Triclinic Sr3Ru2CoO9 from first principles

The starting structure is that of Ba3Ir2CoO9 (P63/mmc), with Ir replaced by Ru, and Ba replaced by Sr.

VASP relaxed the atoms and the lattice in PBE+U, with PBE PAW potentials (O, Co, Sr_sv, Ru_pv), a 520 eV cutoff, Gaussian smearing of 0.05 eV, U = 3.32 eV on Co d and 5×5×2 k-points along the computed cell's own vectors. r2SCAN was run once at that geometry, with no U, from the same starting spins. The spins are collinear and spin–orbit coupling is left out, so no moment has an orbital part. An atom's moment is the part within a sphere round it, so the atoms' moments needn't add up to the cell's. In a test, such moments on V to Ni lay typically 0.2 to 0.4 μB from measured ordered moments. In a test, a search of spin orders like the one below ended with antiparallel spins for three in four known antiferromagnets, and with parallel ones for seven in eight ferromagnets.

Computing times, on virtual CPUs of a shared Intel Xeon server
Method | k-points | Work | Runs | Total CPU time
PBE+U (VASP) | 5×5×2 | 1 cell of 30 atoms, relaxed | 32 | 75 h
r2SCAN (VASP) | 5×5×2 | 1 cell of 30 atoms, fixed geometry | 1 | 20 h
A total includes any relaxation, mostly from another method's geometry, and further runs for band edges, spin states, other properties or references, whose cells and meshes can differ.

The PBE+U formation energy is against the pure elements, each relaxed by the same method but with no U on Co. It includes the fitted corrections of Wang et al. (2021) that the Materials Project uses: −0.687 eV for each O and −1.638 eV for each Co. In a test on known compounds, such values lay typically 0.05 eV per atom from measured enthalpies, and over 0.18 in one case of ten. It doesn't show whether the crystal is stable against other compounds.

The crystal is triclinic (P-1). Its 30-atom cell in fractional coordinates:
a, b, c = 5.696, 5.701, 13.674 Å; α, β, γ = 89.6°, 89.39°, 119.91°
O 0.0102 0.552 0.7556
O 0.989 0.4467 0.2436
O 0.4464 0.4544 0.7512
O 0.5528 0.5443 0.248
O 0.544 0.9888 0.7426
O 0.4552 0.0099 0.2566
O 0.3228 0.2035 0.092
O 0.6764 0.7952 0.9073
O 0.7565 0.0989 0.0856
O 0.6389 0.7626 0.5776
O 0.2426 0.8998 0.9137
O 0.3602 0.2361 0.4217
O 0.8613 0.6304 0.0749
O 0.2034 0.8568 0.5831
O 0.1379 0.3683 0.9244
O 0.7957 0.1419 0.4162
O 0.1103 0.3239 0.5913
O 0.8889 0.6748 0.408
Co 0.9996 0.9993 0.4996
Co 0.9996 0.9993 0.9996
Sr 0.6602 0.325 0.5895
Sr 0.339 0.6737 0.4098
Sr 0.324 0.6563 0.0907
Sr 0.6752 0.3424 0.9085
Sr 0.0017 0.9985 0.7501
Sr 0.9975 0.0002 0.2492
Ru 0.6579 0.323 0.1594
Ru 0.3413 0.6757 0.8398
Ru 0.3265 0.6564 0.6599
Ru 0.6727 0.3423 0.3393

Spin moments in μB, in the same order of atoms:
PBE+U: 0.08 0.08 0.09 0.09 0.09 0.09 0.12 0.12 0.12 0.16 0.12 0.17 0.11 0.17 0.11 0.17 0.16 0.16 2.76 −2.64 0.01 0.01 0.01 0.01 0.01 0.01 1.19 1.19 1.26 1.26
r2SCAN: 0.07 0.08 0.08 0.08 0.08 0.08 0.09 0.09 0.09 0.18 0.09 0.18 0.08 0.18 0.08 0.18 0.17 0.17 2.77 −2.64 0.00 0.00 0.01 0.01 0.00 0.00 1.24 1.24 1.36 1.36

Property | Method and value
Net spin moment of the 30-atom cell | PBE+U gives 8.00 μB, r2SCAN gives 8.00 μB
Formation energy | PBE+U gives −2.239 eV/atom
Volume | PBE+U gives 12.83 Å³ per atom

In PBE+U the state given has antiparallel spins that don't cancel, and a gap at the computed k-points. Its spins started with sizes of 4 μB on Co and 2 μB on Ru. The crystal was first relaxed from a start with parallel spins, and two other patterns of signs were then tried at that geometry. The lower lay 77 meV per atom of Co or Ru below the first state, so it was relaxed in its turn and was taken further. The first had parallel spins, with a net moment of 13.08 μB for this cell. An order that wasn't tried may lie lower. While the symmetry was kept, the lowest of these states had partly filled d levels and no gap. So it was relaxed again with no symmetry, which lets the d orbitals fill otherwise. That lowered it by 24 meV per atom, and gave the structure and values here. The orders weren't compared again. Any distortions of under 0.02 Å were then averaged out. The crystal started in the space group P63/mmc and ended in P-1. That change may belong to this one state at 0 K, and need not be seen in a sample.